Relaxed structures: CuInP2Se6

A uniaxial stress strained a sheet of CuInP2Se6 along a shortest lattice vector. Positive strain is tensile. The atoms and the rest of the lattice relaxed, so that the only stress is the imposed one.

A sheet of CuInP2Se6, unstable to distortion according to a learned potential, relaxed in PBEsol (VASP):
10
Lattice="6.3304 0 0 -3.1652 5.4823 0 0 0 16.4205" pbc="T T F"
Se 2.196 0.072 6.52
Se 5.17 1.866 6.52
Se 2.13 3.544 6.52
P 0 3.655 7.087
In 0 0 8.21
Cu 3.165 1.827 8.21
P 0 3.655 9.333
Se 4.134 0.072 9.901
Se 1.16 1.866 9.901
Se 4.201 3.544 9.901

A sheet of CuInP2Se6, -1% uniaxial strain along a shortest lattice vector, relaxed in PBEsol (VASP):
10
Lattice="6.2673 0 0 -3.1337 5.5059 0 0 0 16.4205" pbc="T T F"
Se 2.176 0.061 6.518
Se 5.113 1.868 6.517
Se 2.121 3.559 6.511
P -0.003 3.664 7.087
In 0 0.001 8.21
Cu 3.134 1.881 8.21
P 0.003 3.664 9.334
Se 4.091 0.061 9.903
Se 1.154 1.868 9.903
Se 4.146 3.559 9.909

A sheet of CuInP2Se6, +1% uniaxial strain along a shortest lattice vector, relaxed in PBEsol (VASP):
10
Lattice="6.394 0 0 -3.197 5.4626 0 0 0 16.4205" pbc="T T F"
Se 2.216 0.08 6.523
Se 5.226 1.862 6.524
Se 2.135 3.533 6.525
P 0 3.646 7.088
Cu 3.197 1.789 8.21
In 3.197 5.46 8.21
P 0 3.646 9.333
Se 4.178 0.08 9.897
Se 1.168 1.862 9.896
Se 4.259 3.533 9.895

A sheet of CuInP2Se6, +2% uniaxial strain along a shortest lattice vector, relaxed in PBEsol (VASP):
10
Lattice="6.4573 0 0 -3.2286 5.4435 0 0 0 16.4205" pbc="T T F"
Se 2.232 0.088 6.525
Se 5.281 1.859 6.531
Se 2.137 3.527 6.528
P -0.001 3.64 7.088
Cu 3.229 1.737 8.21
In 3.229 5.437 8.21
P 0.001 3.64 9.332
Se 4.226 0.088 9.896
Se 1.177 1.859 9.89
Se 4.32 3.527 9.893

A sheet of CuInP2Se6, +2% uniaxial strain along a shortest lattice vector, other dimensions held, relaxed in PBEsol (VASP):
10
Lattice="6.4573 0 0 -3.2286 5.4825 0 0 0 16.4205" pbc="T T F"
Se 2.237 0.08 6.53
Se 5.285 1.878 6.534
Se 2.142 3.551 6.535
P 0.001 3.665 7.089
Cu 3.229 1.758 8.21
In 3.229 5.479 8.21
P -0.001 3.665 9.332
Se 4.22 0.08 9.891
Se 1.172 1.878 9.886
Se 4.316 3.551 9.886
